Relaxed structures: Nb3Ir

In Nb3Ir, one Ir atom in 8 was replaced by Pd or Au. All runs used one cell of 32 atoms, in which the atoms and the lattice relaxed.

Pd substituting for Ir in Nb3Ir (Pm-3n), 1 in 8, relaxed in PBEsol:
{"group": "Im-3", "cell": {"a": 10.232}, "sites": [["Ir", "6b", 0, 0, 0.5], ["Ir", "8c", 0.25, 0.25, 0.25], ["Nb", "24g", 0, 0.2501, 0.3749], ["Nb", "24g", 0, 0.2522, 0.1254], ["Pd", "2a", 0, 0, 0]]}

Pd substituting for Ir in Nb3Ir (Pm-3n), 1 in 8, relaxed in r2SCAN:
{"group": "Im-3", "cell": {"a": 10.307}, "sites": [["Ir", "6b", 0, 0, 0.5], ["Ir", "8c", 0.25, 0.25, 0.25], ["Nb", "24g", 0, 0.2501, 0.3748], ["Nb", "24g", 0, 0.2524, 0.1253], ["Pd", "2a", 0, 0, 0]]}

Au substituting for Ir in Nb3Ir (Pm-3n), 1 in 8, relaxed in PBEsol:
{"group": "Im-3", "cell": {"a": 10.242}, "sites": [["Au", "2a", 0, 0, 0], ["Ir", "6b", 0, 0, 0.5], ["Ir", "8c", 0.25, 0.25, 0.25], ["Nb", "24g", 0, 0.2502, 0.3749], ["Nb", "24g", 0, 0.2537, 0.1259]]}

Au substituting for Ir in Nb3Ir (Pm-3n), 1 in 8, relaxed in r2SCAN:
{"group": "Im-3", "cell": {"a": 10.317}, "sites": [["Au", "2a", 0, 0, 0], ["Ir", "6b", 0, 0, 0.5], ["Ir", "8c", 0.25, 0.25, 0.25], ["Nb", "24g", 0, 0.2502, 0.3749], ["Nb", "24g", 0, 0.2538, 0.1258]]}
